AgIrS2 (R-3m)

The starting structure is a calculated one from the Alexandria database (agm002352957).

How was it computed?
VASP relaxed the cell in r2SCAN, with PBE PAW potentials (S, Ag, Ir), a 450 eV cutoff, Gaussian smearing of 0.1 eV. That geometry also served for the hybrid HSE06 (VASP). A copy was also relaxed with PBEsol (Quantum ESPRESSO).

Computing times, on virtual CPUs of a shared Intel Xeon server
Method | k-points | One run
r2SCAN (VASP) | 12×12×12 | not given
r2SCAN (GPAW) | 12×12×12 | 7.1 min on 8 CPUs
PBEsol (Quantum ESPRESSO) | 12×12×12 | not given
SCAN (VASP) | 12×12×12 | not given
LMBJ (VASP) | 12×12×12 | not given
LC-ωPBE (VASP) | 4×4×4 | not given
HSE06 (VASP) | 7×7×7 | not given
One run is the wall time to compute the 4-atom cell from scratch, at fixed geometry with those k-points, plus any analysis of its bands, orbitals and charges, which differs between methods. Semilocal runs correct the energies, forces and stresses of LC-ωPBE (VASP) for a coarse k-mesh, and a single run's time leaves them out.

Spin-orbit coupling is left out of the properties listed below, though the crystal holds Ir. The formation energy's elemental references include the S8 molecule.

Where are the atoms?
The crystal is trigonal (R-3m). Its primitive cell in fractional coordinates:
a, b, c = 3.577, 3.577, 7.39 Å; α, β, γ = 104.01°, 90°, 120°
S 0.8884 0.7769 0.6653
S 0.1116 0.2231 0.3347
Ag 0 0 0
Ir 0.5 0 0.5

Ir has 6 S at 2.38 Å.

What does the calculation predict?
Property | r2SCAN | HSE06 | PBEsol
Band gap (eV) | 1.06 | 1.86 | 0.74
Formation energy (eV/atom) | −0.397 | n/a | −0.322
Volume per atom (Å³) | 19.66 | n/a | 19.15
Harmonic-mean electron mass (m_e) | 0.321 | n/a | n/a
Harmonic-mean hole mass (m_e) | 0.67 | n/a | n/a

In r2SCAN the gap is indirect; the valence edge is mainly Ir d and S p. LC-ωPBE typically makes a semiconductor's gap 4.5 eV too wide. The hybrid LC-ωPBE in the program VASP disagrees on the band gap, giving 6.86 eV.

What is known of its stability?
At 0 K, the machine-learned potential MACE-MPA-0 finds it unstable, with imaginary vibration in a supercell of 16 atoms (down to 40i cm⁻¹).